Relaxed structures: SrCrF5

In SrCrF5, one F atom in 20 (site 3 of 3) was replaced by O or Cl. All runs used one cell of 28 atoms, in which the atoms and the lattice relaxed.

SrCrF5 (C2/c), spin-polarized, relaxed in r2SCAN:
{"group": "C2/c", "cell": {"a": 9.299, "b": 6.715, "c": 7.713, "beta": 114.6}, "sites": [["Cr", "4a", 0, 0, 0], ["F", "4e", 0, 0.0627, 0.25], ["F", "8f", 0.0124, 0.2818, 0.9721], ["F", "8f", 0.2207, 0.0202, 0.613], ["Sr", "4e", 0, 0.4529, 0.25]]}

SrCrF5 (C2/c), spin-polarized, relaxed in PBEsol:
{"group": "C2/c", "cell": {"a": 9.25, "b": 6.69, "c": 7.685, "beta": 114.53}, "sites": [["Cr", "4a", 0, 0, 0], ["F", "4e", 0, 0.0646, 0.75], ["F", "8f", 0.011, 0.2824, 0.4717], ["F", "8f", 0.2212, 0.0185, 0.1126], ["Sr", "4e", 0, 0.453, 0.75]]}

SrCrF5 (C2/c), spin-polarized, relaxed in r2SCAN+rVV10:
{"group": "C2/c", "cell": {"a": 9.274, "b": 6.683, "c": 7.681, "beta": 114.67}, "sites": [["Cr", "4a", 0, 0, 0], ["F", "4e", 0, 0.0634, 0.25], ["F", "8f", 0.0151, 0.2822, 0.9724], ["F", "8f", 0.2209, 0.0237, 0.6142], ["Sr", "4e", 0, 0.4518, 0.25]]}

SrCrF5 (C2/c), spin-polarized, relaxed in HSE06:
{"group": "C2/c", "cell": {"a": 9.303, "b": 6.743, "c": 7.744, "beta": 114.59}, "sites": [["Cr", "4a", 0, 0, 0], ["F", "4e", 0, 0.0599, 0.75], ["F", "8f", 0.01, 0.281, 0.4733], ["F", "8f", 0.2204, 0.017, 0.112], ["Sr", "4e", 0, 0.456, 0.75]]}

O substituting for F (site 3 of 3) in SrCrF5 (C2/c), 1 in 20, spin-polarized, relaxed in r2SCAN:
28
Lattice="-0.0008 -6.7059 -0.0032 -1.4111 -3.3565 -7.0136 9.2768 0.0012 0.0032" pbc="T T T"
Cr -1.389 -3.358 -7.005
F 3.023 -8.601 -6.82
F 7.678 -5.249 -6.807
F 4.892 -6.83 -6.198
F 0.29 -3.488 -6.195
Sr 7.051 -7.035 -5.273
F 2.38 -6.287 -5.278
F 7.052 -2.935 -5.266
Sr 2.466 -3.669 -5.232
F -0.103 -6.849 -4.254
F 4.613 -3.478 -4.273
F 6.412 -5.225 -3.73
F 1.823 -1.885 -3.701
Cr 1.608 -6.703 -3.509
Cr 6.353 -3.349 -3.457
F 5.989 -8.197 -3.333
F 1.396 -4.815 -3.312
F 3.311 -6.552 -2.752
O 7.841 -3.235 -2.756
Sr 0.794 -3.033 -1.764
F 0.844 -7.127 -1.739
Sr 5.442 -6.387 -1.748
F 5.452 -3.778 -1.745
F 7.619 -6.582 -0.821
F 2.953 -3.229 -0.822
F 0.219 -4.816 -0.194
F 4.835 -1.46 -0.2
Cr 4.628 -3.352 -0.004

O substituting for F (site 3 of 3) in SrCrF5 (C2/c), 1 in 20, spin-polarized, relaxed in PBEsol:
28
Lattice="0.0012 -6.6795 -0.0025 -1.403 -3.3421 -6.9941 9.2264 -0.0016 0.0039" pbc="T T T"
Cr -1.381 -3.345 -6.987
F 3.017 -8.571 -6.798
F 7.645 -5.235 -6.788
F 4.879 -6.799 -6.19
F 0.294 -3.465 -6.183
Sr 7.017 -7.008 -5.259
F 2.378 -6.25 -5.256
F 7.012 -2.916 -5.253
Sr 2.452 -3.654 -5.218
F 4.583 -3.455 -4.264
F -0.102 -6.809 -4.245
F 6.367 -5.21 -3.721
F 1.802 -1.883 -3.693
Cr 1.603 -6.678 -3.497
Cr 6.32 -3.338 -3.447
F 5.969 -8.161 -3.32
F 1.402 -4.792 -3.299
F 3.299 -6.541 -2.738
O 7.802 -3.235 -2.747
Sr 0.789 -3.023 -1.76
F 0.837 -7.112 -1.736
Sr 5.414 -6.362 -1.739
F 5.411 -3.773 -1.745
F 7.573 -6.567 -0.815
F 2.928 -3.221 -0.804
F 0.21 -4.793 -0.195
F 4.804 -1.45 -0.197
Cr 4.606 -3.339 -0.002

O substituting for F (site 3 of 3) in SrCrF5 (C2/c), 1 in 20, spin-polarized, relaxed in r2SCAN+rVV10:
28
Lattice="-0.0026 -6.6724 -0.0056 -1.4023 -3.3427 -6.9718 9.2574 0.0036 -0.0056" pbc="T T T"
Cr -1.377 -3.343 -6.962
F 2.986 -8.566 -6.794
F 7.64 -5.225 -6.78
F 4.873 -6.831 -6.144
F 0.288 -3.501 -6.132
Sr 7.038 -7.005 -5.251
F 2.357 -6.254 -5.261
Sr 2.466 -3.66 -5.202
F 7.031 -2.915 -5.247
F 4.61 -3.488 -4.259
F -0.104 -6.856 -4.223
F 6.427 -5.202 -3.713
F 1.859 -1.878 -3.675
Cr 1.606 -6.67 -3.492
Cr 6.342 -3.331 -3.443
F 5.947 -8.154 -3.326
F 1.358 -4.789 -3.302
F 3.309 -6.475 -2.75
O 7.827 -3.191 -2.741
Sr 0.791 -3.01 -1.758
F 0.862 -7.094 -1.722
Sr 5.433 -6.35 -1.746
F 5.45 -3.765 -1.738
F 7.615 -6.516 -0.849
F 2.955 -3.183 -0.849
F 0.251 -4.787 -0.187
F 4.853 -1.45 -0.198
Cr 4.614 -3.336 -0.011

Cl substituting for F (site 3 of 3) in SrCrF5 (C2/c), 1 in 20, spin-polarized, relaxed in r2SCAN:
28
Lattice="-0.0383 -6.6349 -0.0206 -1.4976 -3.3477 -6.9386 9.5106 0.0527 0.0423" pbc="T T T"
Cr 3.462 -6.618 -6.804
F 3.067 -8.492 -6.688
F 7.72 -5.23 -6.738
F 5.199 -6.913 -6.218
F -0.019 -3.491 -6.101
F 6.734 -2.928 -5.409
Sr 2.221 -3.681 -5.287
Sr 7.327 -6.993 -5.062
F 2.809 -6.233 -4.989
F 0.155 -6.644 -4.489
F 4.353 -3.648 -4.148
F 6.494 -5.144 -3.695
Cr 6.084 -3.276 -3.585
F 1.915 -1.914 -3.625
F 5.675 -8.044 -3.467
Cr 1.707 -6.662 -3.418
F 1.534 -4.773 -3.175
Cl 8.234 -2.686 -2.967
F 3.229 -6.626 -2.32
F 0.737 -7.107 -1.775
Sr 5.503 -6.294 -1.742
F 5.506 -3.665 -1.731
Sr 1.157 -3.027 -1.535
F 7.754 -6.492 -1.084
F 3.191 -2.919 -0.423
F 0.1 -4.791 -0.247
F 5.225 -1.39 -0.038
Cr 9.348 0.007 -0.045

Cl substituting for F (site 3 of 3) in SrCrF5 (C2/c), 1 in 20, spin-polarized, relaxed in PBEsol:
28
Lattice="-0.0453 -6.6286 -0.03 -1.5169 -3.3557 -6.9781 9.4287 0.0631 0.0817" pbc="T T T"
Cr 3.37 -6.63 -6.848
F 3.102 -8.517 -6.688
F 7.663 -5.224 -6.721
F 5.1 -6.789 -6.203
F -0.003 -3.473 -6.139
F 6.663 -2.918 -5.393
Sr 2.211 -3.645 -5.264
Sr 7.21 -6.987 -5.076
F 2.669 -6.205 -5.06
F 0.069 -6.671 -4.457
F 4.321 -3.669 -4.12
F 6.469 -5.141 -3.669
Cr 6.049 -3.277 -3.562
F 1.892 -1.895 -3.617
F 5.609 -8.045 -3.459
Cr 1.647 -6.64 -3.442
F 1.446 -4.756 -3.213
Cl 8.16 -2.649 -2.981
F 3.208 -6.548 -2.415
F 0.745 -7.103 -1.765
Sr 5.453 -6.292 -1.743
F 5.503 -3.685 -1.705
Sr 1.103 -3.027 -1.562
F 7.673 -6.511 -1.003
F 3.13 -3.105 -0.497
F 0.077 -4.783 -0.252
F 5.037 -1.387 -0.078
Cr 9.293 0.019 0.016

Cl substituting for F (site 3 of 3) in SrCrF5 (C2/c), 1 in 20, spin-polarized, relaxed in HSE06:
28
Lattice="-0.038 -6.6943 -0.0247 -1.5373 -3.3813 -7.0639 9.4823 0.0528 0.1038" pbc="T T T"
Cr 3.361 -6.701 -6.931
F 3.115 -8.593 -6.777
F 7.728 -5.256 -6.788
F 5.094 -6.844 -6.277
F 0.006 -3.489 -6.231
F 6.756 -2.972 -5.406
Sr 2.219 -3.656 -5.314
Sr 7.229 -7.021 -5.139
F 2.63 -6.299 -5.141
F 0.039 -6.731 -4.443
F 4.348 -3.656 -4.188
F 6.449 -5.196 -3.689
Cr 6.071 -3.32 -3.588
F 1.875 -1.896 -3.649
F 5.698 -8.14 -3.479
Cr 1.654 -6.701 -3.476
F 1.482 -4.81 -3.255
Cl 8.203 -2.762 -2.94
F 3.251 -6.618 -2.497
F 0.774 -7.13 -1.769
Sr 5.498 -6.391 -1.735
F 5.502 -3.704 -1.724
Sr 1.115 -3.069 -1.584
F 7.73 -6.576 -0.944
F 3.143 -3.172 -0.503
F 0.095 -4.833 -0.229
F 5.027 -1.426 -0.068
Cr 9.366 0.018 0.042
